Computed properties of Ba3CaMg4Bi8 (I4mm)

This crystal was derived from BaMgBi2 (P4/nmm) by replacing 25% of the Ba by Ca in an ordered pattern.

How was it computed?
r2SCAN: meta-GGA DFT (VASP), gave the structure
PBEsol: plane-wave DFT (Quantum ESPRESSO), relaxed for itself
SevenNet-0: machine-learned potential, relaxed for itself

Computing times, on virtual CPUs of a shared AMD EPYC server
Method | k-points | One run
r2SCAN (VASP) | 4×4×4 | not given
PBEsol (Quantum ESPRESSO) | 4×4×4 | 3.1 min on 16 CPUs
HSE06 (VASP) | 2×2×2 | not given
SevenNet-0 | n/a | under 1 s on 1 CPU
One run is the wall time to compute the 16-atom cell from scratch, at fixed geometry with those k-points, plus any analysis of its bands, orbitals and charges, which differs between methods.

Where are the atoms?
The crystal is tetragonal (I4mm). Its primitive cell in fractional coordinates:
a, b, c = 6.594, 6.594, 13.223 Å; α, β, γ = 104.44°, 104.44°, 90°
Mg 0.0018 0.0018 0.0037
Mg 0.5019 0.5019 0.0037
Mg 0.0018 0.5019 0.0037
Mg 0.5019 0.0018 0.0037
Ca 0.8923 0.8923 0.2845
Ba 0.3853 0.3853 0.2705
Ba 0.6114 0.1114 0.7229
Ba 0.1114 0.6114 0.7229
Bi 0.2389 0.2389 0.492
Bi 0.753 0.753 0.492
Bi 0.2389 0.753 0.492
Bi 0.753 0.2389 0.492
Bi 0.1782 0.1782 0.8564
Bi 0.6784 0.6784 0.8568
Bi 0.3259 0.8259 0.1517
Bi 0.8259 0.3259 0.1517

What does the calculation predict?
Property | Method and value
Formation energy (eV/atom) | r2SCAN gives −0.751, PBEsol gives −0.636, SevenNet-0 gives −0.640
Volume per atom (Å³) | r2SCAN gives 33.63, PBEsol gives 32.27, SevenNet-0 gives 34.52
Bulk modulus (GPa) | SevenNet-0 gives 23

It has no band gap in r2SCAN. The hybrid PBE0 in the program VASP has no result, as it ends with partly filled bands, in which exact exchange at long range can trap a run.

What is known of its stability?
At 0 K, SevenNet-0 finds no imaginary vibration in a supercell of 64 atoms. Its r2SCAN energy of mixing from BaMgBi2 and CaMgBi2 in the P4/nmm structure is +6 meV/atom.